Cubic NbMoRuIr from first principles

This crystal was modelled from NbMoRuAl (F-43m; itself made from NbRu2Al by substitution) by replacing Al by Ir.

How was it computed?
Structure relaxed by PBEsol in our DFT code. Also run on that structure: r2SCAN+rVV10 (VASP) and all-electron PBE (FLEUR). Relaxed separately: the machine-learned potential PET-OMat-S.

Computing times, on virtual CPUs of a shared Intel Xeon (Granite Rapids) server
Method | k-points | One run
PBEsol (our DFT code) | 10×10×10 | 76 s on 1 CPU
PBE (FLEUR) | 10×10×10 | not given
r2SCAN+rVV10 (VASP) | 10×10×10 | not given
PET-OMat-S | n/a | under 1 s on 1 CPU
One run is the wall time to compute the 4-atom cell from scratch, at fixed geometry with those k-points, plus any analysis of its bands, orbitals and charges, which differs between methods.

A machine-learned potential finds that this structure, once disturbed, distorts and gains at least 283 meV per atom. The density of states is a broadened average over interpolated bands, and can be 20% or more from the value at the Fermi level itself. PBEsol: This metal's phonons change too much with the k-mesh or smearing to give. The Fermi velocity is from interpolated bands, which at times puts it 10 to 20% too low. The spins were started parallel, and another order may lie lower.

Where are the atoms?
The crystal is cubic, F-43m (No. 216), with a = 6.225 Å. Its sites are Ir 4a (0, 0, 0); Nb 4b (0, 0, 1/2); Mo 4d (1/4, 1/4, 3/4); Ru 4c (1/4, 1/4, 1/4).

What does the calculation predict?
Property | PBEsol | PET-OMat-S | r2SCAN+rVV10 | PBE
Formation energy (eV/atom) | 0.072 | 0.081 | n/a | n/a
Spin moment per atom (μB) | 0.09 | n/a | 0.25 | 0.00
Volume per atom (Å³) | 15.08 | 15.61 | n/a | n/a
Density of states at E_F (states/eV per atom) | 1.59 | n/a | 1.26 | 1.62
Mean Fermi velocity (10⁵ m/s) | 2.6 | n/a | 3.4 | 2.6

It has no band gap in PBEsol, and the states at the Fermi level are mainly Ru d and Ir d.

What is known of its stability?
At 0 K, PBEsol finds a vibration that is very soft or unstable. In PBEsol it is unstable against its elements.